Hf3ZrO8 (P-43m)

This crystal was modelled from Hf3TiO8 (P-42m; itself made from HfO2 by substitution) by replacing Ti by Zr.

How was it computed?
The geometry is from PBE (VASP, 520 eV cutoff) under symmetry constraints. Single-point runs followed with the hybrid HSE06 (VASP). Values from the machine-learned potential MACE-MPA-0+D3(BJ) follow a separate relaxation.

Computing times, on virtual CPUs of a shared server
Method | k-points | One run
PBE (VASP) | 5×5×5 | 49 s on 1 CPU
r2SCAN (VASP) | 5×5×5 | 2.7 min on 1 CPU
HSE06 (VASP) | 3×3×3 | 6.3 min on 2 CPUs
MACE-MPA-0+D3(BJ) | n/a | under 1 s on 1 CPU
One run is the wall time to compute the 12-atom cell from scratch, at fixed geometry with those k-points, plus any analysis of its bands, orbitals and charges, which differs between methods.

A machine-learned potential finds that this structure, once disturbed, distorts and gains at least 17 meV per atom. A static permittivity above about 25 can be sensitive to the pseudopotential for Hf. Programs then differ by 10 to 40%, and two that agree can share an error.

What does the calculation predict?
Property | Method and value
Band gap (eV) | PBE gives 4.31, HSE06 gives 5.94
Formation energy (eV/atom) | PBE gives −3.475, MACE-MPA-0+D3(BJ) gives −3.699
Volume per atom (Å³) | PBE gives 11.11, MACE-MPA-0+D3(BJ) gives 10.99
Mean static permittivity | PBE gives 37.8
Harmonic-mean electron mass (m_e) | PBE gives 1.035

In PBE the gap is indirect; the valence edge is mainly O p; the conduction edge is mainly Hf d.

What is known of its stability?
At 0 K, PBE finds it unstable, with imaginary vibration at the zone centre (down to 131i cm⁻¹).

Where are the atoms?
{"space_group": "P-43m (No. 215)", "abc_angstrom": [5.108, 5.108, 5.108], "angles": [90, 90, 90], "sites": [["O", "4e", 0.2304, 0.2304, 0.7696], ["O", "4e", 0.2778, 0.2778, 0.2778], ["Zr", "1a", 0, 0, 0], ["Hf", "3c", 0, 0.5, 0.5]]}